Relaxed structures: Ge4SSe3

In a sheet of Ge4SSe3, one S atom in 4 was replaced by P or I. All runs used one cell of 32 atoms, in which the atoms and the in-plane lattice relaxed.

A sheet of Ge4SSe3, relaxed in PBEsol (GPAW):
32
Lattice="-7.7982 8.0737 0 -7.7982 -8.0737 0 0 0 15.7961" pbc="T T F"
Se -13.647 0.889 6.547
Se -9.748 0.889 6.547
Se -5.849 0.889 6.547
Se -1.95 0.889 6.547
Ge -7.798 -5.38 6.698
S -9.748 -3.122 6.736
S -5.849 -3.122 6.736
Ge -11.697 -1.47 6.742
Ge -7.798 -1.47 6.742
Ge -3.899 -1.47 6.742
Ge -11.697 2.694 6.698
Ge -7.798 2.694 6.698
Ge -3.899 2.694 6.698
S -9.748 4.952 6.736
S -5.849 4.952 6.736
Ge -7.798 6.604 6.742
Ge -13.647 0.673 9.033
Ge -9.748 0.673 9.033
Ge -5.849 0.673 9.033
Ge -1.95 0.673 9.033
Ge -9.748 -3.362 9.085
Ge -5.849 -3.362 9.085
Ge -9.748 4.712 9.085
Ge -5.849 4.712 9.085
Se -7.798 -5.168 9.191
Se -11.697 -1.122 9.217
Se -7.798 -1.122 9.217
Se -3.899 -1.122 9.217
Se -11.697 2.906 9.191
Se -7.798 2.906 9.191
Se -3.899 2.906 9.191
Se -7.798 6.952 9.217

P substituting for S in a sheet of Ge4SSe3, 1 in 4, spin-polarized, relaxed in PBEsol (GPAW):
32
Lattice="-7.7459 8.0077 0 -7.7459 -8.0077 0 0 0 15.7961" pbc="T T F"
P -5.809 -3.235 6.539
Se -9.661 0.846 6.516
Se -5.809 0.844 6.543
Se -1.958 0.846 6.516
Se -13.555 0.891 6.561
S -9.678 -3.107 6.741
Ge -7.746 2.65 6.687
Ge -3.873 2.65 6.687
S -9.687 4.901 6.741
S -5.809 4.923 6.738
Ge -7.644 -5.238 6.758
Ge -7.714 -1.511 6.758
Ge -3.904 -1.511 6.758
Ge -11.596 -1.425 6.757
Ge -11.721 2.77 6.758
Ge -7.769 6.583 6.757
Ge -5.809 -3.294 8.961
Ge -9.656 0.705 9.007
Ge -5.809 0.673 9.028
Ge -1.963 0.705 9.007
Ge -9.692 -3.31 9.091
Ge -13.555 0.704 9.051
Ge -9.673 4.697 9.091
Ge -5.809 4.706 9.073
Se -7.73 -5.139 9.25
Se -11.596 -1.111 9.241
Se -11.635 2.868 9.25
Se -7.749 2.864 9.193
Se -3.87 2.864 9.193
Se -7.769 6.897 9.241
Se -7.721 -1.133 9.253
Se -3.898 -1.133 9.253

I substituting for S in a sheet of Ge4SSe3, 1 in 4, spin-polarized, relaxed in PBEsol (GPAW):
32
Lattice="-7.6923 8.2619 0 -7.6923 -8.2619 0 0 0 15.7961" pbc="T T F"
I -5.769 -3.719 5.199
Ge -7.819 -5.762 6.429
Ge -11.412 2.5 6.429
Se -13.462 0.838 6.465
Se -9.445 0.699 6.675
Se -2.093 0.699 6.675
Ge -11.537 -1.518 6.812
Se -5.769 0.932 6.845
Ge -7.661 2.709 6.821
Ge -3.877 2.709 6.821
S -5.769 5.052 6.849
Ge -7.694 6.744 6.812
S -9.596 -3.079 6.867
S -9.635 5.183 6.867
Ge -7.732 -1.459 7.132
Ge -3.807 -1.459 7.132
Ge -5.769 -3.191 7.923
Se -7.538 -5.133 8.821
Se -11.693 3.129 8.821
Ge -13.462 0.698 9
Ge -9.526 -3.45 9.192
Ge -9.673 0.774 9.177
Ge -1.866 0.774 9.177
Ge -9.705 4.812 9.192
Ge -5.769 4.847 9.192
Se -11.562 -1.12 9.281
Se -7.765 3.034 9.294
Se -3.773 3.034 9.294
Se -7.669 7.142 9.281
Ge -5.769 0.734 9.358
Se -7.76 -0.969 9.58
Se -3.779 -0.969 9.58
